Relaxed structures: CuSe2

Films of CuSe2 with (100) faces were cut to different thicknesses. Each has the bulk's composition, and bare surfaces. The in-plane lattice was held at the bulk's, and all atoms relaxed.

The (100) surface of CuSe2 (Pnnm), 5.1 Å film, relaxed in PBE (VASP):
6
Lattice="6.2278 0 0 0 3.8132 0 0 0 17.4281" pbc="T T F"
Se 0.944 1.907 6.443
Cu 2.872 1.907 7.89
Se 5.526 1.907 8.144
Se 2.412 0 9.284
Cu 5.986 0 9.539
Se 4.058 0 10.985

The (100) surface of CuSe2 (Pnnm), 7.6 Å film, relaxed in PBE (VASP):
9
Lattice="6.2278 0 0 0 3.8132 0 0 0 19.9583" pbc="T T F"
Se 0.86 1.907 6.506
Cu 2.973 1.907 7.734
Se 5.501 1.907 8.256
Se 2.379 0 9.043
Cu 0 0 9.979
Se 3.848 0 10.916
Se 0.727 1.907 11.703
Cu 3.254 1.907 12.224
Se 5.368 1.907 13.453

The (100) surface of CuSe2 (Pnnm), 10.1 Å film, relaxed in PBE (VASP):
12
Lattice="6.2278 0 0 0 3.8132 0 0 0 22.4886" pbc="T T F"
Se 0.899 1.907 6.525
Cu 2.981 1.907 7.777
Se 5.504 1.907 8.245
Se 2.406 0 9.104
Cu 6.163 0 9.921
Se 3.844 0 11.003
Se 0.73 1.907 11.486
Cu 3.049 1.907 12.568
Se 5.52 1.907 13.384
Se 2.39 0 14.244
Cu 6.095 0 14.711
Se 4.013 0 15.963

The (100) surface of CuSe2 (Pnnm), 12.7 Å film, relaxed in PBE (VASP):
15
Lattice="6.2278 0 0 0 3.8132 0 0 0 25.0188" pbc="T T F"
Se 0.905 1.907 6.517
Cu 2.97 1.907 7.786
Se 5.507 1.907 8.238
Se 2.395 0 9.109
Cu 6.153 0 9.914
Se 3.855 0 10.982
Se 0.685 1.907 11.533
Cu 3.114 1.907 12.509
Se 5.542 1.907 13.485
Se 2.373 0 14.037
Cu 0.075 0 15.105
Se 3.833 0 15.91
Se 0.721 1.907 16.781
Cu 3.257 1.907 17.233
Se 5.323 1.907 18.502
